CuAgBiF8 (Cm)

CuAgBiF8 was modelled from Ag2SbF8 (C2/m) by replacing Sb by Bi, then replacing 50% of the Ag by Cu in an ordered pattern.

How was it computed?
The geometry is from rev-vdW-DF2 (VASP, 520 eV cutoff) under symmetry constraints.

Computing times, on virtual CPUs of a shared Intel Xeon server
Method | k-points | One run
rev-vdW-DF2 (VASP) | 5×5×6 | 6.7 min on 16 CPUs
SCAN+rVV10 (VASP) | 5×5×6 | 44 min on 8 CPUs
HSE06+D3(BJ) (VASP) | 6×6×8 | 2.5 h on 16 CPUs
One run is the wall time to compute the 11-atom cell from scratch, at fixed geometry with those k-points, plus any analysis of its bands, orbitals and charges, which differs between methods. HSE06+D3(BJ) (VASP) takes its exact exchange from every second k-point along each axis.

rev-vdW-DF2 often misses the gap of magnetic compounds like this one. The density of states is a broadened average over interpolated bands, and can be 20% or more from the value at the Fermi level itself. The spins were started parallel, and another order may lie lower. A review of the runs doubts the density of states from rev-vdW-DF2 (VASP), as the average over energy may be far from the value at the Fermi level itself, and can even change the other way.

What does the calculation predict?
Property | rev-vdW-DF2
Formation energy (eV/atom) | −1.701
Spin moment per atom (μB) | 0.09
Volume per atom (Å³) | 14.87
Density of states within 0.4 eV of E_F (states/eV per atom) | 0.43

It has no band gap in rev-vdW-DF2, and the states at the Fermi level are mainly F p, Cu d and Ag d. PBEsol+DMFT in the program w2dynamics has no result, as its Monte Carlo chains kept copper's hole in too low an orbital.

Where are the atoms?
The crystal is monoclinic (Cm). Its primitive cell in fractional coordinates:
a, b, c = 5.876, 5.876, 4.962 Å; α, β, γ = 96.42°, 96.42°, 74.72°
F 0.1736 0.1736 0.7142
F 0.841 0.841 0.2808
F 0.4122 0.4122 0.2614
F 0.5766 0.5766 0.7652
F 0.9067 0.3407 0.2509
F 0.1056 0.6416 0.7505
F 0.6416 0.1056 0.7505
F 0.3407 0.9067 0.2509
Cu 0.3759 0.3759 0.7241
Ag 0.6262 0.6262 0.2776
Bi 0.9998 0.9998 0.9739